Relaxed structures: TiIr3

In TiIr3, a fraction x of the Ti atoms was replaced by Hf. Every composition used one cell of 12 atoms with 3 of these sites, and the atoms and the lattice relaxed.

TiIr3 (started in Pm-3m), relaxed in vdW-DF-C09 (SIESTA):
{"group": "R-3m", "cell": {"a": 5.429, "c": 6.648}, "sites": [["Ir", "9e", 0, 0.5, 0], ["Ti", "3a", 0, 0, 0]]}

HfTi2Ir9 (P-3m1), relaxed in PBEsol (VASP):
{"group": "P-3m1", "cell": {"a": 5.467, "c": 6.691}, "sites": [["Hf", "1a", 0, 0, 0], ["Ir", "3e", 0, 0.5, 0], ["Ir", "6i", 0.1686, 0.3371, 0.3376], ["Ti", "2d", "1/3", "2/3", 0.6688]]}

HfTi2Ir9 (P-3m1), relaxed in LDA (GPAW):
{"group": "P-3m1", "cell": {"a": 5.427, "c": 6.64}, "sites": [["Hf", "1a", 0, 0, 0], ["Ir", "3e", 0, 0.5, 0], ["Ir", "6i", 0.1687, 0.3374, 0.3379], ["Ti", "2d", "1/3", "2/3", 0.669]]}

HfTi2Ir9 (P-3m1), relaxed in TM (VASP):
{"group": "P-3m1", "cell": {"a": 5.474, "c": 6.7}, "sites": [["Hf", "1a", 0, 0, 0], ["Ir", "3e", 0, 0.5, 0], ["Ir", "6i", 0.1685, 0.3369, 0.3373], ["Ti", "2d", "1/3", "2/3", 0.6688]]}

HfTi2Ir9 (P-3m1), relaxed in vdW-DF-C09 (SIESTA):
{"group": "P-3m1", "cell": {"a": 5.477, "c": 6.701}, "sites": [["Hf", "1a", 0, 0, 0], ["Ir", "3e", 0, 0.5, 0], ["Ir", "6i", 0.1687, 0.3374, 0.3379], ["Ti", "2d", "1/3", "2/3", 0.6689]]}

Hf2TiIr9 (P-3m1), relaxed in PBEsol (VASP):
{"group": "P-3m1", "cell": {"a": 5.507, "c": 6.741}, "sites": [["Hf", "2d", "1/3", "2/3", 0.1636], ["Ir", "3f", 0, 0.5, 0.5], ["Ir", "6i", 0.1647, 0.3295, 0.8286], ["Ti", "1b", 0, 0, 0.5]]}

HfIr3 (Pm-3m), relaxed in LDA (GPAW):
{"group": "Pm-3m", "cell": {"a": 3.894}, "sites": [["Hf", "1a", 0, 0, 0], ["Ir", "3c", 0, 0.5, 0.5]]}
